Magnetic moments of Y2CoNi5 (R3m)

The starting structure is Materials Project mp-1216367.

Method
VASP relaxed the atoms and the lattice in PBE, with PBE PAW potentials (Co, Ni_pv, Y_sv), a 520 eV cutoff, Gaussian smearing of 0.1 eV and 6×6×6 k-points along the computed cell's own vectors. The spins are collinear and spin–orbit coupling is left out, so no moment has an orbital part. An atom's moment is the part within a sphere round it, so the atoms' moments needn't add up to the cell's. In a test, such moments on V to Ni lay typically 0.2 to 0.4 μB from measured ordered moments. In a test, a search of spin orders like the one below ended with antiparallel spins for three in four known antiferromagnets, and with parallel ones for seven in eight ferromagnets.

Computing times, on virtual CPUs of a shared Intel Xeon server
Method | k-points | Work | Runs | Total CPU time
PBE (VASP) | 6×6×6 | 1 cell of 24 atoms, relaxed | 6 | 51 h
A total includes any relaxation, mostly from another method's geometry, and further runs for band edges, spin states, other properties or references, whose cells and meshes can differ.

The PBE formation energy is against the pure elements, each relaxed by the same method, and has no fitted corrections. In a test on known compounds, such values lay typically 0.05 eV per atom from measured enthalpies, and over 0.18 in one case of ten. It doesn't show whether the crystal is stable against other compounds.

Structure
The crystal is trigonal, R3m (No. 160, hexagonal axes), with a = 4.953 Å, c = 48.654 Å. These and the sites are of the conventional cell, and the computed one has 24 atoms.

Element | Site | Position | Spin moment in PBE (μB)
Co | 3a | 0, 0, 0.6662 | 1.33
Co | 3a | 0, 0, 3/4 | 0.73
Co | 3a | 0, 0, 0.2498 | 0.66
Ni | 9b | 1/3, 0.1667, 0.1255 | 0.18
Ni | 9b | 0.1660, 0.3320, 0.2926 | 0.29
Ni | 9b | 0.5006, 0.0012, 0.0407 | 0.27
Ni | 9b | 0.3336, 0.1668, 0.2078 | 0.17
Ni | 3a | 0, 0, 0.3335 | 0.21
Ni | 3a | 0, 0, 0.8335 | 0.13
Ni | 3a | 0, 0, 0.1665 | 0.11
Y | 3a | 0, 0, 0.4303 | −0.10
Y | 3a | 0, 0, 0.9303 | −0.12
Y | 3a | 0, 0, 0.0698 | −0.11
Y | 3a | 0, 0, 0.5699 | −0.09
Y | 3a | 0, 0, 0.0001 | −0.09
Y | 3a | 0, 0, 0.5001 | −0.03

Results
Net spin moment of the 24-atom cell: PBE gives 4.95 μB
Formation energy: PBE gives −0.347 eV/atom
Volume: PBE gives 14.36 Å³ per atom

In PBE the state given has parallel spins, and no gap or one of under 0.1 eV. Its spins started with sizes of 2.5 μB on Co. The crystal was first relaxed from a start with parallel spins, and two other patterns of signs were then tried at that geometry. The lower lay 3 meV per atom of Co below the first state, so it was relaxed in its turn and is the one given. The first had antiparallel spins that don't cancel, with a net moment of 2.02 μB for this cell. So small a difference leaves the true order open. The relaxation kept the symmetry of the atoms and their starting spins. Any distortions of under 0.02 Å were then averaged out.